Crystal record: Sr2TiZrSe6 (P4/mmm)

This crystal was derived from Sr2TiSnO6 (P4/mmm; itself made from SrTiO3 by substitution) by replacing Sn by Zr, then replacing O by Se.

Quantum ESPRESSO relaxed the cell in PBEsol, with GBRV 1.5 ultrasoft PBEsol pseudopotentials, cutoffs of 40 Ry for the orbitals and 320 Ry for the density, and Gaussian smearing of 0.1 eV. That geometry also served for LAK (VASP). A copy was also relaxed with the machine-learned potential MACE-MPA-0.

Computing times, on virtual CPUs of a shared server
Method | k-points | One run
PBEsol (Quantum ESPRESSO) | 7×7×3 | 1.8 min on 8 CPUs
LAK (VASP) | 7×7×3 | not given
MACE-MPA-0 | n/a | under 1 s on 1 CPU
One run is the wall time to compute the 10-atom cell from scratch, at fixed geometry with those k-points, plus any analysis of its bands, orbitals and charges, which differs between methods.

A machine-learned potential finds that this structure, once disturbed, distorts and gains at least 154 meV per atom. The density of states is a broadened average over interpolated bands, and can be 20% or more from the value at the Fermi level itself.

The crystal is tetragonal (P4/mmm). Its primitive cell in POSCAR format:
Sr2TiZrSe6
1.0
5.0858 0 0
0 5.0858 0
0 0 10.0864
Se Ti Sr Zr
6 1 2 1
Direct
0.5 0.5 0.7425
0.5 0 0.5
0 0.5 0.5
0.5 0.5 0.2575
0.5 0 0
0 0.5 0
0.5 0.5 0.5
0 0 0.7321
0 0 0.2679
0.5 0.5 0

At 0 K, MACE-MPA-0 finds it unstable, with imaginary vibration at the zone centre (down to 109i cm⁻¹).

Property | Method and value
Formation energy (eV/atom) | PBEsol gives −1.362, MACE-MPA-0 gives −1.360
Volume per atom (Å³) | PBEsol gives 26.09, MACE-MPA-0 gives 27.27
Density of states at E_F (states/eV per atom) | PBEsol gives 0.26, LAK gives 0.16

It has no band gap in PBEsol, and the states at the Fermi level are mainly Se p and Ti d.